Relaxed structures: Zn2STe

In Zn2STe at 1.5 GPa, every Zn atom was replaced by Mg, Mn, Cd or Hg. Each began in the structure of Zn2STe, and the atoms and the lattice relaxed at 1.5 GPa within its symmetry.

Mg2STe (P3m1), at 1.5 GPa, relaxed in PBE (VASP):
{"group": "P3m1", "cell": {"a": 4.268, "c": 6.936}, "sites": [["Mg", "1b", "1/3", "2/3", 0.0318], ["Mg", "1c", "2/3", "1/3", 0.4664], ["S", "1b", "1/3", "2/3", 0.3829], ["Te", "1c", "2/3", "1/3", 0.8689]]}

Mn2STe (P3m1), at 1.5 GPa, spin-polarized, relaxed in PBE (VASP):
{"group": "P3m1", "cell": {"a": 4.141, "c": 6.942}, "sites": [["Mn", "1b", "1/3", "2/3", 0.0383], ["Mn", "1c", "2/3", "1/3", 0.4657], ["S", "1b", "1/3", "2/3", 0.3814], ["Te", "1c", "2/3", "1/3", 0.8646]]}

Cd2STe (P3m1), at 1.5 GPa, relaxed in PBE (VASP):
{"group": "P3m1", "cell": {"a": 4.386, "c": 7.21}, "sites": [["Cd", "1b", "1/3", "2/3", 0.0271], ["Cd", "1c", "2/3", "1/3", 0.475], ["S", "1b", "1/3", "2/3", 0.3796], ["Te", "1c", "2/3", "1/3", 0.8682]]}

Hg2STe (P3m1), at 1.5 GPa, relaxed in PBE (VASP):
{"group": "P3m1", "cell": {"a": 4.417, "c": 7.282}, "sites": [["Hg", "1b", "1/3", "2/3", 0.0264], ["Hg", "1c", "2/3", "1/3", 0.478], ["S", "1b", "1/3", "2/3", 0.3777], ["Te", "1c", "2/3", "1/3", 0.868]]}
